Relaxed structures: BaSrTi2O6

Shear strain was applied to BaSrTi2O6 between [110] and [001]. The strain is the decrease of the right angle between them, in hundredths of a radian. Indices refer to the conventional cell of the ordered crystal (P4/mmm). On the cubic axes of the simpler crystal in which Sr and Ba aren't told apart, [001] is of the type <100> and [110] is of the type <100>. Only the atoms relaxed in the strained cells.

BaSrTi2O6 (P4/mmm), unstable to distortion according to a learned potential, relaxed in PBE (Quantum ESPRESSO):
{"group": "P4/mmm", "cell": {"a": 5.636, "c": 3.979}, "sites": [["Ba", "1c", 0.5, 0.5, 0], ["O", "2f", 0, 0.5, 0], ["O", "4k", 0.2461, 0.2461, 0.5], ["Sr", "1a", 0, 0, 0], ["Ti", "2e", 0, 0.5, 0.5]]}

BaSrTi2O6 (P4/mmm), +2.25% shear strain between [110] and [001], relaxed in PBE (Quantum ESPRESSO):
{"group": "C2/m", "cell": {"a": 7.972, "b": 7.971, "c": 3.98, "beta": 91.29}, "sites": [["Ba", "2b", 0, 0.5, 0], ["O", "4e", 0.25, 0.25, 0], ["O", "4h", 0, 0.2461, 0.5], ["O", "4i", 0.2461, 0, 0.4981], ["Sr", "2a", 0, 0, 0], ["Ti", "4f", 0.25, 0.25, 0.5]]}

BaSrTi2O6 (P4/mmm), +4.5% shear strain between [110] and [001], relaxed in PBE (Quantum ESPRESSO):
{"group": "C2/m", "cell": {"a": 7.973, "b": 7.971, "c": 3.98, "beta": 92.58}, "sites": [["Ba", "2b", 0, 0.5, 0], ["O", "4e", 0.25, 0.25, 0], ["O", "4h", 0, 0.246, 0.5], ["O", "4i", 0.246, 0, 0.4963], ["Sr", "2a", 0, 0, 0], ["Ti", "4f", 0.25, 0.25, 0.5]]}

BaSrTi2O6 (P4/mmm), +6.75% shear strain between [110] and [001], relaxed in PBE (Quantum ESPRESSO):
{"group": "C2/m", "cell": {"a": 7.976, "b": 7.971, "c": 3.982, "beta": 93.87}, "sites": [["Ba", "2b", 0, 0.5, 0], ["O", "4e", 0.25, 0.25, 0], ["O", "4h", 0, 0.246, 0.5], ["O", "4i", 0.246, 0, 0.4945], ["Sr", "2a", 0, 0, 0], ["Ti", "4f", 0.25, 0.25, 0.5]]}
